Relaxed structures: LaYAl2O6

Biaxial strain was applied to LaYAl2O6 in the (0001) plane. Positive strain is tensile. The atoms and the rest of the lattice relaxed, so that the only stress is the imposed one.

LaYAl2O6 (R32), -0.8% biaxial strain in the (0001) plane, relaxed in PBE (VASP):
{"group": "R32", "cell": {"a": 5.32, "c": 13.051}, "sites": [["Al", "6c", 0, 0, 0.2498], ["La", "3b", 0, 0, 0.5], ["O", "9d", 0, 0.4288, 0], ["O", "9e", 0, 0.5488, 0.5], ["Y", "3a", 0, 0, 0]]}

LaYAl2O6 (R32), -1.6% biaxial strain in the (0001) plane, relaxed in PBE (VASP):
{"group": "R32", "cell": {"a": 5.277, "c": 13.103}, "sites": [["Al", "6c", 0, 0, 0.2499], ["La", "3b", 0, 0, 0.5], ["O", "9d", 0, 0.4305, 0], ["O", "9e", 0, 0.5466, 0.5], ["Y", "3a", 0, 0, 0]]}

LaYAl2O6 (R32), -2.4% biaxial strain in the (0001) plane, relaxed in PBE (VASP):
{"group": "R32", "cell": {"a": 5.234, "c": 13.158}, "sites": [["Al", "6c", 0, 0, 0.25], ["La", "3b", 0, 0, 0.5], ["O", "9d", 0, 0.4324, 0], ["O", "9e", 0, 0.5443, 0.5], ["Y", "3a", 0, 0, 0]]}

LaYAl2O6 (R32), -2.4% biaxial strain in the (0001) plane, other dimensions held, relaxed in PBE (VASP):
{"group": "R32", "cell": {"a": 5.234, "c": 13.001}, "sites": [["Al", "6c", 0, 0, 0.25], ["La", "3b", 0, 0, 0.5], ["O", "9d", 0, 0.4326, 0], ["O", "9e", 0, 0.5445, 0.5], ["Y", "3a", 0, 0, 0]]}
